Relaxed structures: TaSn2S4Se2

In TaSn2S4Se2, every Sn atom was replaced by Ti, Hf or Pt. Each began in the structure of TaSn2S4Se2, and the atoms and the lattice relaxed within its symmetry.

TaPt2S4Se2 (P-3m1), held on the lattice of TaSn2S4Se2, relaxed in PBE+D3(BJ) (GPAW):
{"group": "P-3m1", "cell": {"a": 3.608, "c": 17.676}, "sites": [["Pt", "2c", 0, 0, 0.3608], ["S", "2d", "1/3", "2/3", 0.0811], ["S", "2d", "1/3", "2/3", 0.4297], ["Se", "2d", "1/3", "2/3", 0.7173], ["Ta", "1a", 0, 0, 0]]}
